Relaxed structures: BaEuTi2O6

In BaEuTi2O6, every Ti atom was replaced by V, Zr, Sn or Hf. Each began in the structure of BaEuTi2O6, and the atoms and the lattice relaxed within its symmetry.

BaEuZr2O6 (P4/mmm), spin-polarized, unstable to distortion according to a learned potential, relaxed in PBEsol (VASP):
{"group": "P4/mmm", "cell": {"a": 5.879, "c": 4.152}, "sites": [["Ba", "1a", 0, 0, 0], ["Eu", "1c", 0.5, 0.5, 0], ["O", "2f", 0, 0.5, 0], ["O", "4k", 0.2541, 0.2541, 0.5], ["Zr", "2e", 0, 0.5, 0.5]]}

BaEuHf2O6 (P4/mmm), held on the lattice of BaEuTi2O6, spin-polarized, relaxed in PBEsol (VASP):
{"group": "P4/mmm", "cell": {"a": 5.568, "c": 3.918}, "sites": [["Ba", "1a", 0, 0, 0], ["Eu", "1c", 0.5, 0.5, 0], ["Hf", "2e", 0, 0.5, 0.5], ["O", "2f", 0, 0.5, 0], ["O", "4k", 0.256, 0.256, 0.5]]}
